La2NiZn10 (I4/mmm)

The starting structure is that of La2NiGa10 (I4/mmm), with Ga replaced by Zn.

VASP relaxed the atoms and the lattice in PBE, with PBE PAW potentials (Ni_pv, Zn, La), a 520 eV cutoff, Gaussian smearing of 0.1 eV and 6×6×6 k-points along the computed cell's own vectors. The spins are collinear and spin–orbit coupling is left out, so no moment has an orbital part. An atom's moment is the part within a sphere round it, so the atoms' moments needn't add up to the cell's.

Computing times, on virtual CPUs of a shared server
Method | k-points | Work | Runs | Total CPU time
PBE (VASP) | 6×6×6 | 1 cell of 13 atoms, relaxed | 7 | 16 h
A total includes any relaxation, mostly from another method's geometry, and further runs for band edges, spin states, other properties or references, whose cells and meshes can differ.

The PBE formation energy is against the pure elements, each relaxed by the same method, and has no fitted corrections. In a test on known compounds, such values lay typically 0.05 eV per atom from measured enthalpies, and over 0.18 in one case of ten. It doesn't show whether the crystal is stable against other compounds.

Net spin moment of the 13-atom cell: PBE gives 0.00 μB
Formation energy: PBE gives −0.256 eV/atom
Volume: PBE gives 18.80 Å³ per atom

In PBE the state given has no atom with a moment of 0.1 μB or more, and no gap or one of under 0.1 eV. Its spins started with sizes of 1.5 μB on Ni. The crystal was first relaxed from a start with parallel spins, and two other patterns of signs were then tried at that geometry. Both ended with much the same moments as the first. An order that wasn't tried may lie lower. The relaxation kept the symmetry of the atoms and their starting spins. Any distortions of under 0.02 Å were then averaged out.

The crystal is tetragonal (I4/mmm). Its 13-atom cell in POSCAR format:
La2NiZn10
1.0
0 -4.3045 0
-4.3045 0 0
2.1522 -2.1522 -13.1877
Ni Zn La
1 10 2
Direct
0.5 0.5 0
0.75 0.75 0.5
0.25 0.25 0.5
0.5486 0.9514 0.9029
0.0486 0.4514 0.9029
0.4514 0.0486 0.0971
0.9514 0.5486 0.0971
0.8966 0.1034 0.2068
0.1034 0.8966 0.7932
0.8022 0.1978 0.3957
0.1978 0.8022 0.6043
0.6484 0.3516 0.7032
0.3516 0.6484 0.2968

Spin moments in μB, in the same order of atoms:
PBE: 0.00 0.00 0.00 0.00 0.00 0.00 0.00 0.00 0.00 0.00 0.00 0.00 0.00